Relaxed structures: MnCu3Zn4

Biaxial strain was applied to MnCu3Zn4 in the (100) plane. Positive strain is tensile. The atoms and the rest of the lattice relaxed, so that the only stress is the imposed one.

MnCu3Zn4 (P4/mmm), spin-polarized, relaxed in r2SCAN (GPAW) (doubtful):
{"group": "P4/mmm", "cell": {"a": 2.839, "c": 12.93}, "sites": [["Cu", "1b", 0, 0, 0.5], ["Cu", "2g", 0, 0, 0.2599], ["Mn", "1a", 0, 0, 0], ["Zn", "2h", 0.5, 0.5, 0.1396], ["Zn", "2h", 0.5, 0.5, 0.3795]]}

MnCu3Zn4 (P4/mmm), -1.5% biaxial strain in the (100) plane, spin-polarized, relaxed in PBEsol (VASP):
{"group": "Pmmm", "cell": {"a": 2.658, "b": 2.744, "c": 13.446}, "sites": [["Cu", "1c", 0, 0, 0.5], ["Cu", "2q", 0, 0, 0.2519], ["Mn", "1a", 0, 0, 0], ["Zn", "2t", 0.5, 0.5, 0.1279], ["Zn", "2t", 0.5, 0.5, 0.3758]]}

MnCu3Zn4 (P4/mmm), -1.5% biaxial strain in the (100) plane, spin-polarized, relaxed in r2SCAN (GPAW) (doubtful):
{"group": "Pmmm", "cell": {"a": 2.796, "b": 2.889, "c": 12.737}, "sites": [["Cu", "1c", 0, 0, 0.5], ["Cu", "2q", 0, 0, 0.2597], ["Mn", "1a", 0, 0, 0], ["Zn", "2t", 0.5, 0.5, 0.1394], ["Zn", "2t", 0.5, 0.5, 0.3794]]}

MnCu3Zn4 (P4/mmm), -0.75% biaxial strain in the (100) plane, spin-polarized, relaxed in PBEsol (VASP):
{"group": "Pmmm", "cell": {"a": 2.679, "b": 2.722, "c": 13.548}, "sites": [["Cu", "1c", 0, 0, 0.5], ["Cu", "2q", 0, 0, 0.2521], ["Mn", "1a", 0, 0, 0], ["Zn", "2t", 0.5, 0.5, 0.1279], ["Zn", "2t", 0.5, 0.5, 0.3759]]}

MnCu3Zn4 (P4/mmm), -0.75% biaxial strain in the (100) plane, spin-polarized, relaxed in r2SCAN (GPAW) (doubtful):
{"group": "Pmmm", "cell": {"a": 2.817, "b": 2.863, "c": 12.834}, "sites": [["Cu", "1c", 0, 0, 0.5], ["Cu", "2q", 0, 0, 0.2598], ["Mn", "1a", 0, 0, 0], ["Zn", "2t", 0.5, 0.5, 0.1395], ["Zn", "2t", 0.5, 0.5, 0.3795]]}

MnCu3Zn4 (P4/mmm), +0.75% biaxial strain in the (100) plane, spin-polarized, relaxed in PBEsol (VASP):
{"group": "Pmmm", "cell": {"a": 2.678, "b": 2.719, "c": 13.753}, "sites": [["Cu", "1c", 0, 0, 0.5], ["Cu", "2q", 0, 0, 0.252], ["Mn", "1a", 0, 0, 0], ["Zn", "2t", 0.5, 0.5, 0.1276], ["Zn", "2t", 0.5, 0.5, 0.3759]]}

MnCu3Zn4 (P4/mmm), +0.75% biaxial strain in the (100) plane, spin-polarized, relaxed in r2SCAN (GPAW) (doubtful):
{"group": "Pmmm", "cell": {"a": 2.816, "b": 2.86, "c": 13.028}, "sites": [["Cu", "1c", 0, 0, 0.5], ["Cu", "2q", 0, 0, 0.26], ["Mn", "1a", 0, 0, 0], ["Zn", "2t", 0.5, 0.5, 0.1396], ["Zn", "2t", 0.5, 0.5, 0.3796]]}

MnCu3Zn4 (P4/mmm), +1.5% biaxial strain in the (100) plane, spin-polarized, relaxed in PBEsol (VASP):
{"group": "Pmmm", "cell": {"a": 2.659, "b": 2.739, "c": 13.855}, "sites": [["Cu", "1c", 0, 0, 0.5], ["Cu", "2q", 0, 0, 0.252], ["Mn", "1a", 0, 0, 0], ["Zn", "2t", 0.5, 0.5, 0.1275], ["Zn", "2t", 0.5, 0.5, 0.3759]]}

MnCu3Zn4 (P4/mmm), +1.5% biaxial strain in the (100) plane, spin-polarized, relaxed in r2SCAN (GPAW) (doubtful):
{"group": "Pmmm", "cell": {"a": 2.794, "b": 2.881, "c": 13.125}, "sites": [["Cu", "1c", 0, 0, 0.5], ["Cu", "2q", 0, 0, 0.26], ["Mn", "1a", 0, 0, 0], ["Zn", "2t", 0.5, 0.5, 0.1396], ["Zn", "2t", 0.5, 0.5, 0.3796]]}

MnCu3Zn4 (P4/mmm), +1.5% biaxial strain in the (100) plane, other dimensions held, spin-polarized, relaxed in PBEsol (VASP):
{"group": "Pmmm", "cell": {"a": 2.699, "b": 2.739, "c": 13.855}, "sites": [["Cu", "1c", 0, 0, 0.5], ["Cu", "2q", 0, 0, 0.2522], ["Mn", "1a", 0, 0, 0], ["Zn", "2t", 0.5, 0.5, 0.1277], ["Zn", "2t", 0.5, 0.5, 0.376]]}

MnCu3Zn4 (P4/mmm), +1.5% biaxial strain in the (100) plane, other dimensions held, spin-polarized, relaxed in r2SCAN (GPAW) (doubtful):
{"group": "Pmmm", "cell": {"a": 2.839, "b": 2.881, "c": 13.125}, "sites": [["Cu", "1c", 0, 0, 0.5], ["Cu", "2q", 0, 0, 0.2604], ["Mn", "1a", 0, 0, 0], ["Zn", "2t", 0.5, 0.5, 0.1403], ["Zn", "2t", 0.5, 0.5, 0.3798]]}
